Co2CuSi2 (P4/mbm)

The starting structure is a calculated one from the Alexandria database (agm003017372).

Method
The geometry is from r2SCAN (our DFT code, 500 eV cutoff) under symmetry constraints. Values from PBEsol (our DFT code) follow a separate relaxation.

Computing times, on virtual CPUs of a shared AMD EPYC server
Method | k-points | One run
r2SCAN (our DFT code) | 5×5×12 | 54 s on 1 CPU
PBEsol (our DFT code) | 5×5×12 | 28 s on 1 CPU
SCAN+rVV10 (VASP) | 5×5×12 | not given
LAK (VASP) | 5×5×12 | not given
HSE06 (our DFT code) | 5×5×11 | 35 s on 6 CPUs
One run is the wall time to compute the 10-atom cell from scratch, at fixed geometry with those k-points, plus any analysis of its bands, orbitals and charges, which differs between methods.

The properties listed below are for a state with no moment on Co. The resistivity is only the part that phonons cause in a perfect, ordered crystal, by the Boltzmann equation with harmonic phonons and no thermal expansion. In tests, half of 74 compounds measured 1.1 to 2 times r2SCAN's value, or 1.2 to 2.1 times PBEsol's, in part from their defects. A quarter measured more, carbides often several times as much, and a few about a third less than was computed. The mean over directions is the inverse of the mean conductivity, and is near a polycrystal's value.

Structure
data_Co2CuSi2
_symmetry_space_group_name_H-M 'P4/mbm'
_symmetry_Int_Tables_number 127
_cell_length_a 6.551
_cell_length_b 6.551
_cell_length_c 2.568
_cell_angle_alpha 90
_cell_angle_beta 90
_cell_angle_gamma 90
loop_
_atom_site_label
_atom_site_fract_x
_atom_site_fract_y
_atom_site_fract_z
Si1 0.1484 0.3516 0.5
Co1 0.3538 0.1462 0
Cu1 0 0 0.5

Stability
At 0 K, r2SCAN finds no imaginary vibration in a supercell of 200 atoms, though the machine-learned potential MACE-MPA-0 finds it unstable against strain.

Properties
Method | Formation energy (eV/atom) | Volume per atom (Å³) | Resistivity from phonons at 300 K (mean over directions), in μΩ cm | Bulk modulus (GPa)
r2SCAN | −0.304 | 11.02 | 13.3 | n/a
PBEsol | −0.484 | 11.00 | 13.5 | 217

It has no band gap in r2SCAN, and the states at the Fermi level are mainly Co d. It has none in HSE06 either.